Relaxed structures: In2O3

Films of In2O3 with (100) faces were cut to different thicknesses. Each has the bulk's composition, and bare surfaces. The in-plane lattice was held at the bulk's, and all atoms relaxed.

The (100) surface of In2O3 (Pbcn), 4.0 Å film, relaxed in PBEsol (VASP):
10
Lattice="5.5279 0 0 0 5.6152 0 0 0 15.3987" pbc="T T F"
O 0.585 0.719 6.443
O 4.943 3.526 6.443
In 1.263 2.665 6.935
In 4.264 5.472 6.935
O 3.017 1.404 7.699
O 2.511 4.211 7.699
In 1.263 0.143 8.464
In 4.264 2.951 8.464
O 0.585 2.089 8.956
O 4.943 4.897 8.956

The (100) surface of In2O3 (Pbcn), 8.0 Å film, relaxed in PBEsol (VASP):
20
Lattice="5.5279 0 0 0 5.6152 0 0 0 19.3872" pbc="T T F"
O 0.576 0.69 6.553
O 4.952 3.497 6.553
In 1.267 2.637 6.896
In 4.261 5.445 6.896
O 3.005 1.376 7.549
O 2.522 4.183 7.549
In 1.402 0.126 8.546
In 4.126 2.934 8.546
O 0.618 2.19 8.994
O 4.91 4.998 8.994
O 3.382 2.19 10.394
O 2.146 4.998 10.394
In 4.166 0.126 10.841
In 1.362 2.934 10.841
O 0.242 1.376 11.839
O 5.286 4.183 11.839
In 4.031 2.637 12.491
In 1.497 5.445 12.491
O 3.34 0.69 12.834
O 2.188 3.497 12.834

The (100) surface of In2O3 (Pbcn), 12.0 Å film, relaxed in PBEsol (VASP):
30
Lattice="5.5279 0 0 0 5.6152 0 0 0 23.3757" pbc="T T F"
O 0.595 0.68 6.529
O 4.933 3.488 6.529
In 1.257 2.636 6.878
In 4.271 5.444 6.878
O 3.013 1.365 7.571
O 2.515 4.173 7.571
In 1.407 0.128 8.555
In 4.12 2.936 8.555
O 0.612 2.193 8.948
O 4.916 5.001 8.948
O 3.364 2.215 10.451
O 2.164 5.023 10.451
In 4.161 0.159 10.785
In 1.367 2.966 10.785
O 0.222 1.404 11.688
O 5.306 4.211 11.688
In 4.161 2.649 12.591
In 1.367 5.457 12.591
O 3.364 0.592 12.925
O 2.164 3.4 12.925
O 0.612 0.614 14.428
O 4.916 3.422 14.428
In 1.407 2.679 14.821
In 4.12 5.487 14.821
O 3.013 1.442 15.805
O 2.515 4.25 15.805
In 1.257 0.171 16.498
In 4.271 2.979 16.498
O 0.595 2.128 16.847
O 4.933 4.935 16.847

The (100) surface of In2O3 (Pbcn), 16.0 Å film, relaxed in PBEsol (VASP):
40
Lattice="5.5279 0 0 0 5.6152 0 0 0 27.3642" pbc="T T F"
O 0.592 0.68 6.532
O 4.936 3.488 6.532
In 1.258 2.636 6.879
In 4.269 5.443 6.879
O 3.012 1.366 7.566
O 2.516 4.174 7.566
In 1.407 0.128 8.553
In 4.121 2.935 8.553
O 0.613 2.193 8.952
O 4.915 5 8.952
O 3.376 2.219 10.444
O 2.152 5.027 10.444
In 4.156 0.162 10.783
In 1.372 2.97 10.783
O 0.227 1.412 11.715
O 5.3 4.22 11.715
In 4.163 2.651 12.605
In 1.364 5.459 12.605
O 3.361 0.591 12.876
O 2.167 3.398 12.876
O 0.597 0.591 14.488
O 4.931 3.398 14.488
In 1.399 2.651 14.76
In 4.128 5.459 14.76
O 2.991 1.412 15.65
O 2.537 4.22 15.65
In 1.392 0.162 16.582
In 4.136 2.97 16.582
O 0.612 2.219 16.921
O 4.916 5.027 16.921
O 3.377 2.193 18.412
O 2.151 5 18.412
In 4.171 0.128 18.811
In 1.357 2.935 18.811
O 0.248 1.366 19.798
O 5.28 4.174 19.798
In 4.022 2.636 20.485
In 1.506 5.443 20.485
O 3.356 0.68 20.832
O 2.172 3.488 20.832
